Orthorhombic CsVTeO6 from first principles

The starting structure is Materials Project mp-1225864.

Method
VASP relaxed the atoms and the lattice in PBE+U, with PBE PAW potentials (O, V_pv, Te, Cs_sv), a 520 eV cutoff, Gaussian smearing of 0.05 eV, U = 3.25 eV on V d and 4×4×4 k-points along the computed cell's own vectors. r2SCAN was run once at that geometry, with no U, from the same starting spins. The spins are collinear and spin–orbit coupling is left out, so no moment has an orbital part. An atom's moment is the part within a sphere round it, so the atoms' moments needn't add up to the cell's.

Computing times, on virtual CPUs of a shared server
Method | k-points | Work | Runs | Total CPU time
PBE+U (VASP) | 4×4×4 | 1 cell of 18 atoms, relaxed | 3 | 43 min
r2SCAN (VASP) | 4×4×4 | 1 cell of 18 atoms, fixed geometry | 1 | 47 min
A total includes any relaxation, mostly from another method's geometry, and further runs for band edges, spin states, other properties or references, whose cells and meshes can differ.

A machine-learned potential finds that the relaxed structure, once disturbed, distorts and gains about 17 meV per atom or more. The PBE+U formation energy is against the pure elements, each relaxed by the same method but with no U on V. It includes the fitted corrections of Wang et al. (2021) that the Materials Project uses: −0.687 eV for each O and −1.700 eV for each V. In a test on known compounds, such values lay typically 0.05 eV per atom from measured enthalpies, and over 0.18 in one case of ten. It doesn't show whether the crystal is stable against other compounds.

Structure
The crystal is orthorhombic (Imma). Its 18-atom cell in extended XYZ format, in Å:
18
Lattice="-3.5622 3.6373 5.0908 3.5622 -3.6373 5.0908 3.5622 3.6373 -5.0908" pbc="T T T"
O 0 5.456 0.801
O 3.562 1.819 2.041
O 2.154 3.184 3.838
O 1.408 4.09 -1.253
O -2.154 3.184 3.838
O 2.154 0.453 3.838
O 3.562 -1.819 4.29
O 0 1.819 3.05
O 1.408 0.453 1.253
O 2.154 -0.453 6.343
O 5.716 0.453 1.253
O 1.408 3.184 1.253
V -1.781 1.819 2.545
V 1.781 1.819 2.545
Te 0 3.637 0
Te 0 0 0
Cs 0 1.819 6.26
Cs 3.562 1.819 -1.169

Spin moments in μB, in the same order of atoms:
PBE+U: 0.00 0.00 0.00 0.00 0.00 0.00 0.00 0.00 0.00 0.00 0.00 0.00 0.00 0.00 0.00 0.00 0.00 0.00
r2SCAN: 0.00 0.00 0.00 0.00 0.00 0.00 0.00 0.00 0.00 0.00 0.00 0.00 0.00 0.00 0.00 0.00 0.00 0.00

Results
Property | Method and value
Net spin moment of the 18-atom cell | PBE+U gives 0.00 μB, r2SCAN gives 0.00 μB
Formation energy | PBE+U gives −1.981 eV/atom
Volume | PBE+U gives 14.66 Å³ per atom

In PBE+U the state given has no atom with a moment of 0.1 μB or more, and a gap at the computed k-points. Its spins started with sizes of 3 μB on V. The crystal was first relaxed from a start with parallel spins, and one other pattern of signs was then tried at that geometry. That ended with much the same moments as the first. An order that wasn't tried may lie lower. The relaxation kept the symmetry of the atoms and their starting spins. Any distortions of under 0.02 Å were then averaged out.